Relaxed structures: NaHg2

Films of NaHg2 with (10-10) faces were cut to different thicknesses. Each has the bulk's composition, and bare surfaces. The in-plane lattice was held at the bulk's, and all atoms relaxed.

NaHg2 (P6/mmm), relaxed in PBE (Quantum ESPRESSO):
{"group": "P6/mmm", "cell": {"a": 5.189, "c": 3.319}, "sites": [["Hg", "2d", "1/3", "2/3", 0.5], ["Na", "1a", 0, 0, 0]]}

The (10-10) surface of NaHg2 (P6/mmm), 4.5 Å film, relaxed in PBE (Quantum ESPRESSO):
3
Lattice="5.1886 0 0 0 3.3194 0 0 0 15.9914" pbc="T T F"
Hg 0 1.66 6.448
Na 2.594 0 7.996
Hg 0 1.66 9.544

The (10-10) surface of NaHg2 (P6/mmm), 4.5 Å film, relaxed in revPBE (SIESTA):
3
Lattice="5.0559 0 0 0 3.194 0 0 0 15.9914" pbc="T T F"
Hg 0 1.597 6.453
Na 2.528 0 7.996
Hg 0 1.597 9.539

The (10-10) surface of NaHg2 (P6/mmm), 9.0 Å film, relaxed in PBE (Quantum ESPRESSO):
6
Lattice="5.1886 0 0 0 3.3194 0 0 0 20.4786" pbc="T T F"
Hg 0 1.66 6.295
Na 2.594 0 8.075
Hg 0 1.66 9.424
Hg 2.594 1.66 11.055
Na 0 0 12.403
Hg 2.594 1.66 14.184

The (10-10) surface of NaHg2 (P6/mmm), 9.0 Å film, relaxed in revPBE (SIESTA):
6
Lattice="5.0559 0 0 0 3.194 0 0 0 20.4786" pbc="T T F"
Hg 0 1.597 6.416
Na 2.528 0 8.102
Hg 0 1.597 9.466
Hg 2.528 1.597 11.013
Na 0 0 12.377
Hg 2.528 1.597 14.063

The (10-10) surface of NaHg2 (P6/mmm), 13.5 Å film, relaxed in PBE (Quantum ESPRESSO):
9
Lattice="5.1886 0 0 0 3.3194 0 0 0 24.9658" pbc="T T F"
Hg 0 1.66 6.266
Na 2.594 0 8.095
Hg 0 1.66 9.436
Hg 2.594 1.66 10.979
Na 0 0 12.483
Hg 2.594 1.66 13.987
Hg 0 1.66 15.53
Na 2.594 0 16.871
Hg 0 1.66 18.7

The (10-10) surface of NaHg2 (P6/mmm), 13.5 Å film, relaxed in revPBE (SIESTA):
9
Lattice="5.0559 0 0 0 3.194 0 0 0 24.9658" pbc="T T F"
Hg 0 1.597 6.432
Na 2.528 0 8.169
Hg 0 1.597 9.512
Hg 2.528 1.597 11.022
Na 0 0 12.483
Hg 2.528 1.597 13.944
Hg 0 1.597 15.454
Na 2.528 0 16.797
Hg 0 1.597 18.533

The (10-10) surface of NaHg2 (P6/mmm), 17.9 Å film, relaxed in PBE (Quantum ESPRESSO):
12
Lattice="5.1886 0 0 0 3.3194 0 0 0 29.4529" pbc="T T F"
Hg 0 1.66 6.226
Na 2.594 0 8.06
Hg 0 1.66 9.401
Hg 2.594 1.66 10.966
Na 0 0 12.478
Hg 2.594 1.66 13.97
Hg 0 1.66 15.483
Na 2.594 0 16.975
Hg 0 1.66 18.487
Hg 2.594 1.66 20.052
Na 0 0 21.393
Hg 2.594 1.66 23.226

The (10-10) surface of NaHg2 (P6/mmm), 17.9 Å film, relaxed in revPBE (SIESTA):
12
Lattice="5.0559 0 0 0 3.194 0 0 0 29.4529" pbc="T T F"
Hg 0 1.597 6.496
Na 2.528 0 8.217
Hg 0 1.597 9.569
Hg 2.528 1.597 11.069
Na 0 0 12.531
Hg 2.528 1.597 13.989
Hg 0 1.597 15.464
Na 2.528 0 16.922
Hg 0 1.597 18.384
Hg 2.528 1.597 19.884
Na 0 0 21.236
Hg 2.528 1.597 22.957
